Relaxed structures: Mg2Zn3O5

In Mg2Zn3O5, every Zn atom was replaced by Co, Cu or Cd. Each began in the structure of Mg2Zn3O5, and the atoms and the lattice relaxed within its symmetry.

Mg2Zn3O5 (I-4m2), relaxed in vdW-DF-cx (SIESTA):
{"group": "I-4m2", "cell": {"a": 3.268, "c": 22.702}, "sites": [["Mg", "4e", 0, 0, 0.3012], ["O", "2c", 0, 0.5, 0.25], ["O", "4f", 0, 0.5, 0.0493], ["O", "4f", 0, 0.5, 0.649], ["Zn", "2b", 0, 0, 0.5], ["Zn", "4e", 0, 0, 0.099]]}

Mg2Co3O5 (I-4m2), spin-polarized, relaxed in vdW-DF-cx (SIESTA):
{"group": "I-4m2", "cell": {"a": 3.263, "c": 21.455}, "sites": [["Co", "2b", 0, 0, 0.5], ["Co", "4e", 0, 0, 0.0918], ["Mg", "4e", 0, 0, 0.3044], ["O", "2c", 0, 0.5, 0.25], ["O", "4f", 0, 0.5, 0.0453], ["O", "4f", 0, 0.5, 0.6428]]}

Mg2Cd3O5 (I-4m2), relaxed in vdW-DF-cx (SIESTA):
{"group": "I-4m2", "cell": {"a": 3.443, "c": 24.656}, "sites": [["Cd", "2b", 0, 0, 0.5], ["Cd", "4e", 0, 0, 0.1097], ["Mg", "4e", 0, 0, 0.2931], ["O", "2c", 0, 0.5, 0.25], ["O", "4f", 0, 0.5, 0.0548], ["O", "4f", 0, 0.5, 0.6651]]}

Mg2Cd3O5 (I-4m2), held on the lattice of Mg2Zn3O5, relaxed in PBEsol (VASP):
{"group": "I-4m2", "cell": {"a": 3.237, "c": 22.646}, "sites": [["Cd", "2b", 0, 0, 0.5], ["Cd", "4e", 0, 0, 0.1138], ["Mg", "4e", 0, 0, 0.2899], ["O", "2c", 0, 0.5, 0.25], ["O", "4f", 0, 0.5, 0.0568], ["O", "4f", 0, 0.5, 0.6707]]}

Mg2Cd3O5 (I-4m2), held on the lattice of Mg2Zn3O5, relaxed in vdW-DF-cx (SIESTA):
{"group": "I-4m2", "cell": {"a": 3.268, "c": 22.705}, "sites": [["Cd", "2b", 0, 0, 0.5], ["Cd", "4e", 0, 0, 0.113], ["Mg", "4e", 0, 0, 0.2905], ["O", "2c", 0, 0.5, 0.25], ["O", "4f", 0, 0.5, 0.0564], ["O", "4f", 0, 0.5, 0.6697]]}
